Monoclinic Ti2S3Se from first principles

Ti2S3Se was derived from Mo2S3Se (Cm; itself made from MoS2 by substitution) by replacing Mo by Ti.

The geometry is from PBE+D3(BJ) (GPAW, 550 eV cutoff) under symmetry constraints.

Computing times, on virtual CPUs of a shared server
Method | k-points | One run
PBE+D3(BJ) (GPAW) | 12×7×12 | 4.3 min on 8 CPUs
One run is the wall time to compute the 6-atom cell from scratch, at fixed geometry with those k-points, plus any analysis of its bands, orbitals and charges, which differs between methods.

The density of states is a broadened average over interpolated bands, and can be 20% or more from the value at the Fermi level itself. The orbitals' densities at the program's own Fermi level add up to more than the PBE+D3(BJ) density of states. Two such values in three are over 10% too low, and some by half. The formation energy's elemental references include the S8 molecule.

The crystal is monoclinic, Cm (No. 8), with a = 11.838 Å, b = 3.338 Å, c = 5.784 Å, β = 99.3°. Its sites are S 2a (0.1262, 0, 0.708), 2a (0.8689, 0, 0.623), 2a (0.3729, 0, 0.127); Se 2a (0.6391, 0, 0.210); Ti 2a (0.9926, 0, 0.993), 2a (0.4983, 0, 0.503).

Formation energy (eV/atom): PBE+D3(BJ) gives −1.213
Volume per atom (Å³): PBE+D3(BJ) gives 18.79
Density of states at E_F (states/eV per atom): PBE+D3(BJ) gives 0.30

It has no band gap in PBE+D3(BJ), and the states at the Fermi level are mainly Ti d. The tight-binding model GFN1-xTB has no result, as it relaxes the crystal to another structure.